Orthorhombic RbHgMnF6 from first principles

The starting structure is that of CsZnFeF6 (Imma), with Fe replaced by Mn, Cs replaced by Rb, and Zn replaced by Hg.

Method
VASP relaxed the atoms and the lattice in PBE+U, with PBE PAW potentials (F, Mn_pv, Rb_sv, Hg), a 520 eV cutoff, Gaussian smearing of 0.05 eV, U = 3.9 eV on Mn d and 4×4×4 k-points along the computed cell's own vectors. r2SCAN was run once at that geometry, with no U, from the same starting spins. The spins are collinear and spin–orbit coupling is left out, so no moment has an orbital part. An atom's moment is the part within a sphere round it, so the atoms' moments needn't add up to the cell's. In a test, such moments on V to Ni lay typically 0.2 to 0.4 μB from measured ordered moments. In a test, a search of spin orders like the one below ended with antiparallel spins for three in four known antiferromagnets, and with parallel ones for seven in eight ferromagnets.

Computing times, on virtual CPUs of a shared Intel Xeon server
Method | k-points | Work | Runs | Total CPU time
PBE+U (VASP) | 4×4×4 | 1 cell of 18 atoms, relaxed | 5 | 2.5 h
r2SCAN (VASP) | 4×4×4 | 1 cell of 18 atoms, fixed geometry | 1 | 2 h
A total includes any relaxation, mostly from another method's geometry, and further runs for band edges, spin states, other properties or references, whose cells and meshes can differ.

The atoms moved far, or the cell changed much in shape, as it relaxed. So its bonds may not be those of the starting structure. The PBE+U formation energy is against the pure elements, each relaxed by the same method but with no U on Mn. It includes the fitted corrections of Wang et al. (2021) that the Materials Project uses: −0.462 eV for each F and −1.668 eV for each Mn. In a test on known compounds, such values lay typically 0.05 eV per atom from measured enthalpies, and over 0.18 in one case of ten. It doesn't show whether the crystal is stable against other compounds.

Results
Net spin moment of the 18-atom cell: PBE+U gives 0.00 μB, r2SCAN gives 0.00 μB
Formation energy: PBE+U gives −2.536 eV/atom
Volume: PBE+U gives 16.83 Å³ per atom

In PBE+U the state given has antiparallel spins that cancel, and a gap at the computed k-points. Its spins started with sizes of 5 μB on Mn. The crystal was first relaxed from a start with parallel spins, and one other pattern of signs was then tried at that geometry. That lay 12 meV per atom of Mn below the first state, so it was relaxed in its turn and is the one given. The first had parallel spins, with a net moment of 8.00 μB for this cell. An order that wasn't tried may lie lower. The relaxation kept the symmetry of the atoms and their starting spins. Any distortions of under 0.02 Å were then averaged out.

Structure
The crystal is orthorhombic (Imma). Its 18-atom cell in JSON:
{"lattice_angstrom": [[-3.6918, 3.9736, 5.1641], [3.6918, -3.9736, 5.1641], [3.6918, 3.9736, -5.1641]], "species": ["F", "F", "F", "F", "F", "F", "F", "F", "F", "F", "F", "F", "Mn", "Mn", "Rb", "Rb", "Hg", "Hg"], "fractional": [[0.6714, 0.9214, 0.75], [0.3837, 0.6337, 0.75], [0.913, 0.6935, 0.8582], [0.3353, 0.0548, 0.6418], [0.913, 0.0548, 0.2195], [0.3353, 0.6935, 0.2805], [0.3286, 0.0786, 0.25], [0.6163, 0.3663, 0.25], [0.087, 0.3065, 0.1418], [0.6647, 0.9452, 0.3582], [0.087, 0.9452, 0.7805], [0.6647, 0.3065, 0.7195], [0.5, 0.0, 0.5], [0.0, 0.0, 0.0], [0.9084, 0.6584, 0.25], [0.0916, 0.3416, 0.75], [0.5, 0.0, 0.0], [0.5, 0.5, 0.5]]}

Spin moments in μB, in the same order of atoms:
PBE+U: 0.00 0.00 0.01 −0.01 0.01 −0.01 0.00 0.00 0.01 −0.01 0.01 −0.01 3.83 −3.83 0.00 0.00 0.00 0.00
r2SCAN: 0.00 0.00 −0.01 0.01 −0.01 0.01 0.00 0.00 −0.01 0.01 −0.01 0.01 3.74 −3.74 0.00 0.00 0.00 0.00